Relaxed structures: Y3TiO6

In Y3TiO6, every Ti atom was replaced by Sc, V or Ga. Each began in the structure of Y3TiO6, and the atoms and the lattice relaxed within its symmetry.

Y3TiO6 (R3), spin-polarized, relaxed in r2SCAN:
{"group": "R3", "cell": {"a": 5.661, "c": 14.466}, "sites": [["O", "9b", 0.0458, 0.3453, 0.916], ["O", "9b", 0.0567, 0.6812, 0.4225], ["Ti", "3a", 0, 0, 0.8501], ["Y", "3a", 0, 0, 0.1384], ["Y", "3a", 0, 0, 0.3587], ["Y", "3a", 0, 0, 0.6374]]}

Y3TiO6 (R3), spin-polarized, relaxed in r2SCAN+D3(BJ)-ATM:
{"group": "R3", "cell": {"a": 5.653, "c": 14.403}, "sites": [["O", "9b", 0.046, 0.3453, 0.9161], ["O", "9b", 0.0569, 0.6814, 0.4226], ["Ti", "3a", 0, 0, 0.8503], ["Y", "3a", 0, 0, 0.1379], ["Y", "3a", 0, 0, 0.3588], ["Y", "3a", 0, 0, 0.6371]]}

Y3ScO6 (R3), relaxed in r2SCAN:
{"group": "R3", "cell": {"a": 5.673, "c": 14.798}, "sites": [["O", "9b", 0.0081, 0.7187, 0.2468], ["O", "9b", 0.0185, 0.3783, 0.4169], ["Sc", "3a", 0, 0, 0.1466], ["Y", "3a", 0, 0, 0.3617], ["Y", "3a", 0, 0, 0.6413], ["Y", "3a", 0, 0, 0.8592]]}

Y3ScO6 (R3), relaxed in r2SCAN+D3(BJ)-ATM:
{"group": "R3", "cell": {"a": 5.664, "c": 14.744}, "sites": [["O", "9b", 0.0082, 0.7189, 0.2468], ["O", "9b", 0.0185, 0.3785, 0.4168], ["Sc", "3a", 0, 0, 0.1465], ["Y", "3a", 0, 0, 0.362], ["Y", "3a", 0, 0, 0.6412], ["Y", "3a", 0, 0, 0.8595]]}

Y3VO6 (R3), spin-polarized, relaxed in PBEsol:
{"group": "R3", "cell": {"a": 5.57, "c": 14.445}, "sites": [["O", "9b", 0.007, 0.3818, 0.4166], ["O", "9b", 0.0177, 0.73, 0.2434], ["V", "3a", 0, 0, 0.1523], ["Y", "3a", 0, 0, 0.3656], ["Y", "3a", 0, 0, 0.6419], ["Y", "3a", 0, 0, 0.8602]]}

Y3VO6 (R3), spin-polarized, relaxed in r2SCAN+D3(BJ)-ATM:
{"group": "R3", "cell": {"a": 5.603, "c": 14.467}, "sites": [["O", "9b", 0.0079, 0.3811, 0.4165], ["O", "9b", 0.017, 0.7283, 0.2434], ["V", "3a", 0, 0, 0.1521], ["Y", "3a", 0, 0, 0.3655], ["Y", "3a", 0, 0, 0.6418], ["Y", "3a", 0, 0, 0.8609]]}

Y3GaO6 (R3), relaxed in r2SCAN:
{"group": "R3", "cell": {"a": 5.591, "c": 14.5}, "sites": [["Ga", "3a", 0, 0, 0.1486], ["O", "9b", 0.0024, 0.3817, 0.417], ["O", "9b", 0.0177, 0.7296, 0.2438], ["Y", "3a", 0, 0, 0.3649], ["Y", "3a", 0, 0, 0.6418], ["Y", "3a", 0, 0, 0.8621]]}

Y3GaO6 (R3), relaxed in r2SCAN+D3(BJ)-ATM:
{"group": "R3", "cell": {"a": 5.583, "c": 14.443}, "sites": [["Ga", "3a", 0, 0, 0.8514], ["O", "9b", 0.0487, 0.3357, 0.9165], ["O", "9b", 0.0633, 0.6847, 0.423], ["Y", "3a", 0, 0, 0.1374], ["Y", "3a", 0, 0, 0.3582], ["Y", "3a", 0, 0, 0.6347]]}
